Relaxed structures: TcCl3

Sheets with different numbers of (001) layers were taken from layered TcCl3, stacked as in the bulk. Each sheet stands free in vacuum, and its atoms and in-plane lattice relaxed.

TcCl3 (C2/m), relaxed in r2SCAN+D3(BJ):
{"group": "C2/m", "cell": {"a": 6.057, "b": 9.486, "c": 6.255, "beta": 107.2}, "sites": [["Cl", "4i", 0.2482, 0.5, 0.7243], ["Cl", "8j", 0.2367, 0.3281, 0.2152], ["Tc", "4g", 0, 0.1356, 0]]}

TcCl3 (C2/m), relaxed in rVV10:
{"group": "C2/m", "cell": {"a": 6.111, "b": 9.659, "c": 6.183, "beta": 107.67}, "sites": [["Cl", "4i", 0.246, 0.5, 0.7233], ["Cl", "8j", 0.2362, 0.3298, 0.2231], ["Tc", "4g", 0, 0.1392, 0]]}

A sheet of TcCl3 (C2/m), 1 layer, relaxed in r2SCAN+D3(BJ):
8
Lattice="5.6227 0.0332 0 -2.3786 5.0949 0 0 0 16.2613" pbc="T T F"
Cl 2.704 4.274 6.463
Cl 2.44 0.816 6.847
Cl -0.308 2.554 6.847
Tc 4.544 0.716 8.131
Tc -1.3 4.412 8.131
Cl 3.552 2.574 9.415
Cl 0.804 4.312 9.415
Cl 0.54 0.854 9.799

A sheet of TcCl3 (C2/m), 1 layer, relaxed in rVV10:
8
Lattice="5.7084 0.0168 0 -2.4301 5.1653 0 0 0 16.2613" pbc="T T F"
Cl 2.727 4.311 6.478
Cl 2.474 0.841 6.823
Cl -0.3 2.595 6.823
Tc 4.583 0.729 8.131
Tc -1.305 4.454 8.131
Cl 3.578 2.587 9.439
Cl 0.805 4.341 9.439
Cl 0.551 0.871 9.784

A sheet of TcCl3 (C2/m), 2 layers, relaxed in r2SCAN+D3(BJ):
16
Lattice="5.6251 0.029 0 -2.3834 5.0953 0 0 0 22.1566" pbc="T T F"
Cl 2.703 4.272 6.419
Cl 2.443 0.822 6.799
Cl -0.304 2.56 6.799
Tc 4.545 0.718 8.082
Tc -1.298 4.414 8.082
Cl 3.558 2.573 9.368
Cl 0.801 4.317 9.368
Cl 0.544 0.859 9.736
Cl 1.704 2.693 12.421
Cl 4.315 1.008 12.788
Cl -0.937 4.331 12.788
Tc 3.328 2.864 14.075
Tc 1.162 4.234 14.075
Cl 2.551 0.993 15.358
Cl -0.196 2.731 15.358
Cl 2.786 4.404 15.737

A sheet of TcCl3 (C2/m), 2 layers, relaxed in rVV10:
16
Lattice="5.711 0.0089 0 -2.4384 5.1643 0 0 0 22.1566" pbc="T T F"
Cl 2.729 4.314 6.474
Cl 2.481 0.856 6.812
Cl -0.289 2.609 6.812
Tc 4.589 0.737 8.121
Tc -1.3 4.462 8.121
Cl 3.586 2.592 9.435
Cl 0.806 4.35 9.435
Cl 0.559 0.884 9.759
Cl 1.71 2.702 12.398
Cl 4.394 1.004 12.721
Cl -0.976 4.4 12.721
Tc 3.391 2.858 14.035
Tc 1.13 4.289 14.035
Cl 2.558 0.977 15.344
Cl -0.213 2.73 15.344
Cl 2.812 4.445 15.682

A sheet of TcCl3 (C2/m), 3 layers, relaxed in r2SCAN+D3(BJ):
24
Lattice="5.6262 0.0279 0 -2.3849 5.0958 0 0 0 28.0518" pbc="T T F"
Cl 2.709 4.282 6.387
Cl 2.45 0.831 6.767
Cl -0.299 2.57 6.767
Tc 4.552 0.727 8.049
Tc -1.294 4.425 8.049
Cl 3.565 2.582 9.336
Cl 0.806 4.327 9.336
Cl 0.55 0.87 9.703
Cl 1.704 2.694 12.378
Cl 4.322 1.012 12.741
Cl -0.937 4.339 12.741
Tc 3.334 2.865 14.026
Tc 1.161 4.239 14.026
Cl 2.557 0.996 15.311
Cl -0.196 2.738 15.311
Cl 2.79 4.41 15.674
Cl 0.703 1.111 18.349
Cl 3.688 2.777 18.716
Cl 0.929 4.522 18.716
Tc 2.327 1.282 20.003
Tc 0.161 2.652 20.003
Cl 4.429 1.177 21.285
Cl -0.834 4.506 21.285
Cl 1.785 2.822 21.665

A sheet of TcCl3 (C2/m), 3 layers, relaxed in rVV10:
24
Lattice="5.712 0.0062 0 -2.4412 5.164 0 0 0 28.0518" pbc="T T F"
Cl 2.732 4.319 6.473
Cl 2.487 0.863 6.81
Cl -0.286 2.617 6.81
Tc 4.594 0.742 8.119
Tc -1.297 4.469 8.119
Cl 3.59 2.596 9.434
Cl 0.808 4.356 9.434
Cl 0.564 0.892 9.756
Cl 1.716 2.712 12.394
Cl 4.408 1.015 12.712
Cl -0.971 4.418 12.712
Tc 3.403 2.866 14.026
Tc 1.132 4.303 14.026
Cl 2.568 0.99 15.34
Cl -0.206 2.744 15.34
Cl 2.819 4.457 15.658
Cl 0.7 1.107 18.295
Cl 3.727 2.813 18.618
Cl 0.945 4.572 18.618
Tc 2.382 1.262 19.933
Tc 0.12 2.693 19.933
Cl 4.489 1.142 21.242
Cl -0.891 4.545 21.242
Cl 1.802 2.849 21.579
